Relaxed structures: YFBr2

In YFBr2, a fraction x of the Y atoms was replaced by Lu. Every composition used one cell of 12 atoms with 3 of these sites, and the atoms and the lattice relaxed.

YFBr2 (Immm), relaxed in r2SCAN+D3(BJ) (our DFT code):
{"group": "Immm", "cell": {"a": 4.109, "b": 4.311, "c": 12.889}, "sites": [["Br", "4j", 0, 0.5, 0.3514], ["F", "2d", 0, 0.5, 0], ["Y", "2a", 0, 0, 0]]}

YFBr2 (started in Immm), relaxed in SCAN+rVV10 (VASP):
{"group": "C2/m", "cell": {"a": 5.943, "b": 12.742, "c": 4.1, "beta": 133.57}, "sites": [["Br", "4h", 0, 0.1501, 0.5], ["F", "2d", 0, 0.5, 0.5], ["Y", "2a", 0, 0, 0]]}

YFBr2 (Immm), relaxed in r2SCAN+rVV10 (our DFT code):
{"group": "Immm", "cell": {"a": 4.106, "b": 4.307, "c": 12.758}, "sites": [["Br", "4j", 0, 0.5, 0.3499], ["F", "2d", 0, 0.5, 0], ["Y", "2a", 0, 0, 0]]}

YFBr2 (Immm), relaxed in HSE06+D3(BJ) (our DFT code):
{"group": "Immm", "cell": {"a": 4.101, "b": 4.291, "c": 12.536}, "sites": [["Br", "4j", 0, 0.5, 0.3483], ["F", "2d", 0, 0.5, 0], ["Y", "2a", 0, 0, 0]]}

YFBr2 (Immm), relaxed in vdW-DF (SIESTA):
{"group": "Immm", "cell": {"a": 4.18, "b": 4.391, "c": 13.426}, "sites": [["Br", "4j", 0, 0.5, 0.3551], ["F", "2d", 0, 0.5, 0], ["Y", "2a", 0, 0, 0]]}

Y2LuF3Br6 (C2/m), relaxed in rVV10 (our DFT code):
{"group": "C2/m", "cell": {"a": 5.955, "b": 12.667, "c": 9.262, "beta": 105.64}, "sites": [["Br", "4h", 0, 0.3467, 0.5], ["Br", "8j", 0.1614, 0.1522, 0.8361], ["F", "2c", 0, 0, 0.5], ["F", "4i", 0.1685, 0.5, 0.836], ["Lu", "2a", 0, 0, 0], ["Y", "4i", 0.1663, 0.5, 0.3314]]}

Y2LuF3Br6 (C2/m), relaxed in SCAN+rVV10 (VASP):
{"group": "C2/m", "cell": {"a": 5.892, "b": 12.764, "c": 9.167, "beta": 105.58}, "sites": [["Br", "4h", 0, 0.3497, 0.5], ["Br", "8j", 0.1606, 0.1488, 0.8373], ["F", "2c", 0, 0, 0.5], ["F", "4i", 0.1689, 0.5, 0.8362], ["Lu", "2a", 0, 0, 0], ["Y", "4i", 0.1664, 0.5, 0.3309]]}

Y2LuF3Br6 (C2/m), relaxed in r2SCAN+rVV10 (our DFT code):
{"group": "C2/m", "cell": {"a": 5.9, "b": 12.788, "c": 9.183, "beta": 105.71}, "sites": [["Br", "4h", 0, 0.3499, 0.5], ["Br", "8j", 0.1614, 0.1488, 0.8368], ["F", "2c", 0, 0, 0.5], ["F", "4i", 0.1695, 0.5, 0.8363], ["Lu", "2a", 0, 0, 0], ["Y", "4i", 0.1662, 0.5, 0.331]]}

Y2LuF3Br6 (C2/m), relaxed in HSE06+D3(BJ) (our DFT code):
{"group": "C2/m", "cell": {"a": 5.895, "b": 12.572, "c": 9.182, "beta": 105.85}, "sites": [["Br", "4h", 0, 0.3484, 0.5], ["Br", "8j", 0.1618, 0.1507, 0.8358], ["F", "2c", 0, 0, 0.5], ["F", "4i", 0.1682, 0.5, 0.8358], ["Lu", "2a", 0, 0, 0], ["Y", "4i", 0.1664, 0.5, 0.3315]]}

Y2LuF3Br6 (C2/m), relaxed in vdW-DF (SIESTA):
{"group": "C2/m", "cell": {"a": 6.028, "b": 13.448, "c": 9.378, "beta": 105.68}, "sites": [["Br", "4h", 0, 0.3551, 0.5], ["Br", "8j", 0.163, 0.1441, 0.8359], ["F", "2c", 0, 0, 0.5], ["F", "4i", 0.1683, 0.5, 0.8352], ["Lu", "2a", 0, 0, 0], ["Y", "4i", 0.1664, 0.5, 0.3317]]}

YLu2F3Br6 (C2/m), relaxed in rVV10 (our DFT code):
{"group": "C2/m", "cell": {"a": 5.911, "b": 12.697, "c": 9.182, "beta": 105.39}, "sites": [["Br", "4g", 0, 0.3489, 0], ["Br", "8j", 0.1715, 0.1522, 0.3303], ["F", "2a", 0, 0, 0], ["F", "4i", 0.1647, 0.5, 0.3308], ["Lu", "4i", 0.167, 0.5, 0.8353], ["Y", "2c", 0, 0, 0.5]]}

YLu2F3Br6 (C2/m), relaxed in HSE06+D3(BJ) (our DFT code):
{"group": "C2/m", "cell": {"a": 5.855, "b": 12.605, "c": 9.106, "beta": 105.61}, "sites": [["Br", "4g", 0, 0.3503, 0], ["Br", "8j", 0.1713, 0.1507, 0.3306], ["F", "2a", 0, 0, 0], ["F", "4i", 0.165, 0.5, 0.3309], ["Lu", "4i", 0.1669, 0.5, 0.8352], ["Y", "2c", 0, 0, 0.5]]}

LuFBr2 (Immm), relaxed in r2SCAN+D3(BJ) (our DFT code):
{"group": "Immm", "cell": {"a": 3.977, "b": 4.233, "c": 12.968}, "sites": [["Br", "4j", 0, 0.5, 0.3537], ["F", "2d", 0, 0.5, 0], ["Lu", "2a", 0, 0, 0]]}

LuFBr2 (Immm), relaxed in rVV10 (our DFT code):
{"group": "Immm", "cell": {"a": 4.016, "b": 4.279, "c": 12.724}, "sites": [["Br", "4j", 0, 0.5, 0.3488], ["F", "2d", 0, 0.5, 0], ["Lu", "2a", 0, 0, 0]]}

LuFBr2 (Immm), relaxed in r2SCAN+rVV10 (our DFT code):
{"group": "Immm", "cell": {"a": 3.971, "b": 4.228, "c": 12.844}, "sites": [["Br", "4j", 0, 0.5, 0.3523], ["F", "2d", 0, 0.5, 0], ["Lu", "2a", 0, 0, 0]]}

LuFBr2 (Immm), relaxed in HSE06+D3(BJ) (our DFT code):
{"group": "Immm", "cell": {"a": 3.989, "b": 4.232, "c": 12.638}, "sites": [["Br", "4j", 0, 0.5, 0.3503], ["F", "2d", 0, 0.5, 0], ["Lu", "2a", 0, 0, 0]]}

LuFBr2 (started in Immm), relaxed in vdW-DF (SIESTA):
{"group": "C2/m", "cell": {"a": 5.958, "b": 13.491, "c": 4.084, "beta": 133.26}, "sites": [["Br", "4h", 0, 0.1434, 0.5], ["F", "2d", 0, 0.5, 0.5], ["Lu", "2a", 0, 0, 0]]}
